Fe2Rh3In (P-3m1)

The starting structure is that of FeRh (Pm-3m), with 1/3 of the Fe replaced by In in one ordered arrangement.

Structure relaxed by PBEsol in the program VASP. Also run on that structure: r2SCAN (GPAW). Relaxed separately: the machine-learned potential PET-OMat-S.

Computing times, on virtual CPUs of a shared server
Method | k-points | One run
PBEsol (VASP) | 10×10×7 | not given
r2SCAN (GPAW) | 10×10×7 | 6.8 min on 8 CPUs
PET-OMat-S | n/a | under 1 s on 1 CPU
One run is the wall time to compute the 6-atom cell from scratch, at fixed geometry with those k-points, plus any analysis of its bands, orbitals and charges, which differs between methods.

The density of states is a broadened average over interpolated bands, and can be 20% or more from the value at the Fermi level itself. Bulk Fe2Rh3In was computed with parallel spins. At its relaxed geometry under PBEsol, one antiparallel start ends about 20 meV per magnetic atom higher, and no other order was tried.

The crystal is trigonal (P-3m1). Its primitive cell in extended XYZ format, in Å:
6
Lattice="0 -3.7126 2.1435 0 3.7126 2.1435 -5.3221 0 0" pbc="T T T"
Fe -4.44 -1.238 2.143
Fe -0.882 1.238 2.143
Rh -3.664 1.238 2.143
Rh -1.658 -1.238 2.143
Rh 0 0 0
In -2.661 0 0

Formation energy (eV/atom): PBEsol gives −0.089, PET-OMat-S gives −0.146
Spin moment per atom (μB): PBEsol gives 1.40, r2SCAN gives 1.47
Volume per atom (Å³): PBEsol gives 14.12, PET-OMat-S gives 14.75
Bulk modulus (GPa): PET-OMat-S gives 166
Density of states at E_F (states/eV per atom): PBEsol gives 1.04, r2SCAN gives 0.74

It has no band gap in PBEsol, and the states at the Fermi level are mainly Fe d and Rh d. LDA in the program GPAW has no result, as it didn't converge within the allowed steps.

At 0 K, PET-OMat-S finds no imaginary vibration in a supercell of 48 atoms.